Crystal record: NaScMn4As4 (C2/m)

The starting structure is that of CaFe2As2 (I4/mmm), with Ca replaced by equal parts of Na and Sc and Fe replaced by Mn in one ordered arrangement.

Structure relaxed by PBEsol in the program VASP. Relaxed separately: the machine-learned potential MACE-MPA-0.

Computing times, on virtual CPUs of a shared server
Method | k-points | One run
PBEsol (VASP) | 10×10×5 | 4.1 min on 16 CPUs
MACE-MPA-0 | n/a | under 1 s on 1 CPU
One run is the wall time to compute the 10-atom cell from scratch, at fixed geometry with those k-points, plus any analysis of its bands, orbitals and charges, which differs between methods.

The density of states is a broadened average over interpolated bands, and can be 20% or more from the value at the Fermi level itself. The formation energy's elemental references include antiferromagnetic fcc Mn. Bulk NaScMn4As4 was computed with parallel spins. At its relaxed geometry under PBEsol, one antiparallel start ends about 125 meV per magnetic atom higher, and no other order was tried.

The crystal is monoclinic (C2/m). Its primitive cell in extended XYZ format, in Å:
10
Lattice="-1.8838 5.3526 -1.9222 -1.8838 5.3526 1.9222 7.5523 0.0006 0" pbc="T T T"
Na 1.892 5.353 0
Sc -1.884 5.353 0
Mn -0.035 2.742 0
Mn 3.82 7.964 0
Mn 3.821 2.666 0
Mn -0.036 8.04 0
As -1.932 9.452 0
As 5.717 1.254 0
As 1.938 9.354 0
As 1.847 1.352 0

Property | PBEsol | MACE-MPA-0
Formation energy (eV/atom) | −0.384 | −0.388
Spin moment per atom (μB) | 0.71 | n/a
Volume per atom (Å³) | 15.54 | 16.50
Bulk modulus (GPa) | n/a | 68
Density of states at E_F (states/eV per atom) | 0.60 | n/a

It has no band gap in PBEsol, and the states at the Fermi level are mainly Mn d.

At 0 K, MACE-MPA-0 finds it unstable, with imaginary vibration at the zone centre (down to 47i cm⁻¹).